Monoclinic Hf2PtS2TeSe3 from first principles

Hf2PtS2TeSe3 was modelled from Sn2PtS2Se4 (Cm; itself made from SnSe2 by substitution) by replacing Sn by Hf, then replacing 25% of the Se by Te in an ordered pattern.

Structure relaxed by r2SCAN+D3(BJ) in the program VASP. Also run on that structure: the hybrid HSE06+D3(BJ) (VASP).

Computing times, on virtual CPUs of a shared AMD EPYC server
Method | k-points | One run
r2SCAN+D3(BJ) (VASP) | 9×9×4 | 3.1 min on 8 CPUs
HSE06+D3(BJ) (VASP) | 5×5×2 | 17 min on 16 CPUs
One run is the wall time to compute the 9-atom cell from scratch, at fixed geometry with those k-points, plus any analysis of its bands, orbitals and charges, which differs between methods.

Spin-orbit coupling is left out of the properties listed below, though the crystal holds Pt and Te. The formation energy's elemental references include the S8 molecule.

The crystal is monoclinic (Cm). Its primitive cell in JSON:
{"lattice_angstrom": [[0.0, -3.719, 0.0], [-2.0985, 1.8595, -6.7736], [8.6466, 0.0, 0.0871]], "species": ["S", "S", "Te", "Se", "Se", "Se", "Hf", "Hf", "Pt"], "fractional": [[0.1819, 0.3639, 0.1398], [0.8121, 0.6241, 0.8422], [0.4568, 0.9136, 0.2108], [0.5318, 0.0635, 0.7939], [0.8621, 0.7241, 0.4931], [0.1561, 0.3121, 0.5435], [0.9918, 0.9835, 0.9747], [0.6667, 0.3333, 0.3252], [0.3409, 0.6818, 0.6769]]}

Band gap (eV): r2SCAN+D3(BJ) gives 0.40, HSE06+D3(BJ) gives 0.76
Formation energy (eV/atom): r2SCAN+D3(BJ) gives −1.115
Volume per atom (Å³): r2SCAN+D3(BJ) gives 24.13
Harmonic-mean electron mass (m_e): r2SCAN+D3(BJ) gives 0.954

In r2SCAN+D3(BJ) the gap is indirect; the valence edge is mainly Te p and Se p; the conduction edge is mainly Pt d and Hf d.

Its r2SCAN+D3(BJ) energy of mixing from Hf2PtS2Se4 and Hf2PtS2Te4 in the Cm structure is +31 meV/atom.